Relaxed structures: FeB

The outermost plane of Fe on both faces of a (001) film of FeB was replaced by Mn, Co or Ni. The film has 16 atoms in its cell. They relaxed, at the in-plane lattice that an earlier step gave it.

A (001) film of FeB, about 8 Å thick, spin-polarized, relaxed in PBEsol (VASP):
16
Lattice="5.3476 0 0 0 2.943 0 0 0 19.8979" pbc="T T F"
B 2.921 0.736 6.506
Fe 4.348 2.207 6.592
B 2.37 2.207 7.107
Fe 0.995 0.736 7.45
Fe 3.635 0.736 8.491
B 5.173 2.207 8.476
B 0.205 0.736 9.412
Fe 1.744 2.207 9.431
B 2.879 0.736 10.486
Fe 4.418 2.207 10.467
Fe 0.961 0.736 11.407
B 2.499 2.207 11.422
Fe 3.669 0.736 12.448
B 5.044 2.207 12.791
Fe 1.674 2.207 13.306
B 0.247 0.736 13.392

A (001) film of FeB, about 8 Å thick, with Mn for the outermost Fe, spin-polarized, relaxed in PBEsol (VASP):
16
Lattice="5.3476 0 0 0 2.943 0 0 0 19.9395" pbc="T T F"
B 2.895 0.736 6.519
Mn 4.385 2.207 6.495
B 2.37 2.207 7.137
Fe 0.98 0.736 7.491
Fe 3.639 0.736 8.502
B 5.17 2.207 8.491
B 0.206 0.736 9.436
Fe 1.746 2.207 9.463
B 2.88 0.736 10.503
Fe 4.42 2.207 10.476
Fe 0.965 0.736 11.438
B 2.496 2.207 11.448
Fe 3.653 0.736 12.449
B 5.044 2.207 12.803
B 0.221 0.736 13.421
Mn 1.711 2.207 13.445

A (001) film of FeB, about 8 Å thick, with Co for the outermost Fe, spin-polarized, relaxed in PBEsol (VASP):
16
Lattice="5.3476 0 0 0 2.943 0 0 0 19.9395" pbc="T T F"
B 2.983 0.736 6.544
Co 4.323 2.207 6.647
B 2.392 2.207 7.128
Fe 1.052 0.736 7.48
Fe 3.592 0.736 8.54
B 5.139 2.207 8.463
B 0.18 0.736 9.406
Fe 1.729 2.207 9.452
B 2.854 0.736 10.534
Fe 4.403 2.207 10.488
Fe 0.919 0.736 11.399
B 2.465 2.207 11.476
Fe 3.726 0.736 12.459
B 5.066 2.207 12.812
Co 1.65 2.207 13.293
B 0.309 0.736 13.395

A (001) film of FeB, about 8 Å thick, with Ni for the outermost Fe, spin-polarized, relaxed in PBEsol (VASP):
16
Lattice="5.3476 0 0 0 2.943 0 0 0 19.9395" pbc="T T F"
B 2.933 0.736 6.554
Ni 4.329 2.207 6.622
B 2.383 2.207 7.146
Fe 1.048 0.736 7.493
Fe 3.612 0.736 8.539
B 5.157 2.207 8.483
B 0.19 0.736 9.418
Fe 1.74 2.207 9.442
B 2.863 0.736 10.521
Fe 4.413 2.207 10.498
Fe 0.938 0.736 11.401
B 2.483 2.207 11.456
Fe 3.721 0.736 12.446
B 5.056 2.207 12.794
Ni 1.656 2.207 13.317
B 0.26 0.736 13.386
